Relaxed structures: Cd2HgTe3

In Cd2HgTe3, every Te atom was replaced by S or Se. Each began in the structure of Cd2HgTe3, and the atoms and the lattice relaxed within its symmetry.

Cd2HgTe3 (Cmc21), relaxed in N12 (VASP):
{"group": "Cmc2_1", "cell": {"a": 13.843, "b": 7.992, "c": 7.576}, "sites": [["Cd", "8b", 0.1668, 0.3333, 0.4998], ["Hg", "4a", 0, 0.1664, 0.0016], ["Te", "4a", 0, 0.1683, 0.6256], ["Te", "8b", 0.1674, 0.3342, 0.1265]]}

Cd2HgS3 (Cmc21), relaxed in r2SCAN (our DFT code):
{"group": "Cmc2_1", "cell": {"a": 12.514, "b": 7.227, "c": 6.798}, "sites": [["Cd", "8b", 0.167, 0.3332, 0.4988], ["Hg", "4a", 0, 0.1676, 0.9983], ["S", "4a", 0, 0.1685, 0.3771], ["S", "8b", 0.1679, 0.335, 0.8737]]}

Cd2HgS3 (Cmc21), relaxed in N12 (VASP):
{"group": "Cmc2_1", "cell": {"a": 12.429, "b": 7.174, "c": 6.757}, "sites": [["Cd", "8b", 0.1672, 0.334, 0.502], ["Hg", "4a", 0, 0.1684, 0.9993], ["S", "4a", 0, 0.1691, 0.6214], ["S", "8b", 0.1681, 0.3346, 0.1274]]}

Cd2HgSe3 (Cmc21), relaxed in r2SCAN (our DFT code):
{"group": "Cmc2_1", "cell": {"a": 13.044, "b": 7.533, "c": 7.108}, "sites": [["Cd", "8b", 0.167, 0.3333, 0.499], ["Hg", "4a", 0, 0.1675, 0.9992], ["Se", "4a", 0, 0.1683, 0.3766], ["Se", "8b", 0.1677, 0.3348, 0.8732]]}

Cd2HgSe3 (Cmc21), relaxed in PBEsol (our DFT code):
{"group": "Cmc2_1", "cell": {"a": 12.934, "b": 7.469, "c": 7.051}, "sites": [["Cd", "8b", 0.167, 0.3333, 0.4991], ["Hg", "4a", 0, 0.1675, 0.999], ["Se", "4a", 0, 0.1682, 0.3763], ["Se", "8b", 0.1677, 0.3347, 0.8734]]}

Cd2HgSe3 (Cmc21), relaxed in N12 (VASP):
{"group": "Cmc2_1", "cell": {"a": 13.005, "b": 7.512, "c": 7.09}, "sites": [["Cd", "8b", 0.1673, 0.3334, 0.4982], ["Hg", "4a", 0, 0.1686, 0.0008], ["Se", "4a", 0, 0.1684, 0.3781], ["Se", "8b", 0.1679, 0.3351, 0.8725]]}
